Relaxed structures: Si5C3

One point defect at a time was put into Si5C3: Si vacancy (site 3 of 5); C-on-Si antisite (site 5 of 5); C interstitial. The perfect cell has 32 atoms. Its lattice was held, and the atoms relaxed.

A neutral Si vacancy (site 3 of 5) in Si5C3 (P3m1), 32-atom cell, relaxed in r2SCAN:
{"group": "P3m1", "cell": {"a": 6.391, "c": 11.068}, "sites": [["C", "1a", 0, 0, 0.0402], ["C", "1a", 0, 0, 0.7236], ["C", "1c", "2/3", "1/3", 0.274], ["C", "3d", 0.0013, 0.5007, 0.7162], ["C", "3d", 0.1654, 0.3308, 0.2719], ["C", "3d", 0.5003, 0.0006, 0.0462], ["Si", "1a", 0, 0, 0.2094], ["Si", "1c", "2/3", "1/3", 0.4433], ["Si", "1c", "2/3", "1/3", 0.769], ["Si", "1c", "2/3", "1/3", 0.989], ["Si", "3d", 0.0016, 0.5008, 0.2187], ["Si", "3d", 0.0226, 0.5113, 0.5469], ["Si", "3d", 0.13, 0.2601, 0.4422], ["Si", "3d", 0.1624, 0.3249, 0.7705], ["Si", "3d", 0.1681, 0.3362, 0.9872]]}

A neutral Si vacancy (site 3 of 5) in Si5C3 (P3m1), 32-atom cell, relaxed in PBEsol:
{"group": "P3m1", "cell": {"a": 6.342, "c": 11.128}, "sites": [["C", "1a", 0, 0, 0.0405], ["C", "1a", 0, 0, 0.7219], ["C", "1c", "2/3", "1/3", 0.2748], ["C", "3d", 0.0019, 0.501, 0.7166], ["C", "3d", 0.1656, 0.3313, 0.2715], ["C", "3d", 0.5005, 0.0009, 0.0465], ["Si", "1a", 0, 0, 0.2093], ["Si", "1c", "2/3", "1/3", 0.4439], ["Si", "1c", "2/3", "1/3", 0.769], ["Si", "1c", "2/3", "1/3", 0.9888], ["Si", "3d", 0.0013, 0.5007, 0.2185], ["Si", "3d", 0.0294, 0.5147, 0.5482], ["Si", "3d", 0.1291, 0.2581, 0.4404], ["Si", "3d", 0.1626, 0.3253, 0.771], ["Si", "3d", 0.1682, 0.3363, 0.9875]]}

A neutral C-on-Si antisite (site 5 of 5) in Si5C3 (P3m1), 32-atom cell, relaxed in r2SCAN:
{"group": "P3m1", "cell": {"a": 6.391, "c": 11.068}, "sites": [["C", "1a", 0, 0, 0.2787], ["C", "1a", 0, 0, 0.9843], ["C", "1b", "1/3", "2/3", 0.043], ["C", "1b", "1/3", "2/3", 0.705], ["C", "3d", 0.3007, 0.1503, 0.0363], ["C", "3d", 0.3247, 0.1624, 0.7356], ["C", "3d", 0.5005, 0.0011, 0.2592], ["Si", "1a", 0, 0, 0.4574], ["Si", "1a", 0, 0, 0.8004], ["Si", "1b", "1/3", "2/3", 0.2123], ["Si", "1b", "1/3", "2/3", 0.5256], ["Si", "3d", 0.007, 0.5035, 0.7749], ["Si", "3d", 0.0097, 0.5049, 0.9867], ["Si", "3d", 0.3253, 0.1626, 0.2095], ["Si", "3d", 0.3508, 0.1754, 0.5658], ["Si", "3d", 0.5208, 0.0416, 0.4299]]}

A neutral C-on-Si antisite (site 5 of 5) in Si5C3 (P3m1), 32-atom cell, relaxed in PBEsol:
{"group": "P3m1", "cell": {"a": 6.342, "c": 11.128}, "sites": [["C", "1a", 0, 0, 0.2804], ["C", "1a", 0, 0, 0.9857], ["C", "1b", "1/3", "2/3", 0.0434], ["C", "1b", "1/3", "2/3", 0.7028], ["C", "3d", 0.2956, 0.1478, 0.0354], ["C", "3d", 0.3245, 0.1623, 0.7384], ["C", "3d", 0.5009, 0.0018, 0.2566], ["Si", "1a", 0, 0, 0.4592], ["Si", "1a", 0, 0, 0.8033], ["Si", "1b", "1/3", "2/3", 0.2112], ["Si", "1b", "1/3", "2/3", 0.5238], ["Si", "3d", 0.0093, 0.5047, 0.7757], ["Si", "3d", 0.0096, 0.5048, 0.987], ["Si", "3d", 0.3235, 0.1618, 0.2081], ["Si", "3d", 0.3568, 0.1784, 0.5704], ["Si", "3d", 0.524, 0.048, 0.4252]]}

A neutral C interstitial in Si5C3 (P3m1), 32-atom cell, relaxed in r2SCAN:
33
Lattice="6.3914 0 0 -3.1957 5.5351 0 0 0 11.0685" pbc="T T T"
Si 3.246 3.661 0.005
C 0.049 1.817 0.506
C 3.215 1.805 0.504
C -1.553 4.616 0.504
C 1.632 4.593 0.519
Si 3.277 1.787 2.346
Si -1.507 4.572 2.346
Si 0.101 1.787 2.38
Si 1.667 4.572 2.413
C 4.893 0.916 2.893
C 0.056 3.607 2.893
C 3.297 3.632 2.864
C 1.712 0.856 3.038
Si 4.68 1.279 4.735
Si 3.61 3.451 4.669
Si -0.366 3.61 4.735
Si 2.228 0.558 4.878
Si 1.516 4.66 5.321
Si 0.181 1.741 6.204
Si 2.482 2.489 6.425
Si -2.512 4.909 6.425
C 2.103 4.321 6.958
C -0.087 1.895 8.087
C 3.111 1.89 8.106
C -1.679 4.663 8.106
C 1.568 4.63 8.301
Si 1.537 0.958 8.695
Si 4.711 0.975 8.67
Si -0.086 3.735 8.67
Si 3.177 3.701 8.819
Si 1.622 0.908 10.991
Si 4.822 0.908 10.999
Si 0.026 3.672 10.999

A neutral C interstitial in Si5C3 (P3m1), 32-atom cell, relaxed in PBEsol:
33
Lattice="6.3418 0 0 -3.1709 5.4922 0 0 0 11.1276" pbc="T T T"
Si 3.226 3.629 0.025
C 0.052 1.801 0.515
C 3.193 1.783 0.508
C -1.533 4.582 0.508
C 1.619 4.557 0.52
Si 0.103 1.771 2.39
Si 3.245 1.769 2.355
Si -1.495 4.543 2.355
Si 1.648 4.541 2.417
C 3.263 3.608 2.848
C 4.853 0.906 2.91
C 0.056 3.582 2.91
C 1.691 0.855 3.055
Si 4.633 1.309 4.746
Si 3.517 3.461 4.659
Si -0.402 3.571 4.746
Si 2.199 0.561 4.901
Si 1.481 4.637 5.347
Si 0.187 1.723 6.234
Si 2.495 2.468 6.475
Si -2.475 4.843 6.475
C 2.071 4.297 6.993
C -0.072 1.873 8.121
C 3.099 1.87 8.161
C -1.655 4.619 8.161
C 1.572 4.584 8.346
Si 1.53 0.947 8.746
Si 4.689 0.963 8.725
Si -0.075 3.696 8.725
Si 3.17 3.662 8.897
Si 1.612 0.9 11.045
Si 4.792 0.9 11.059
Si 0.031 3.638 11.059
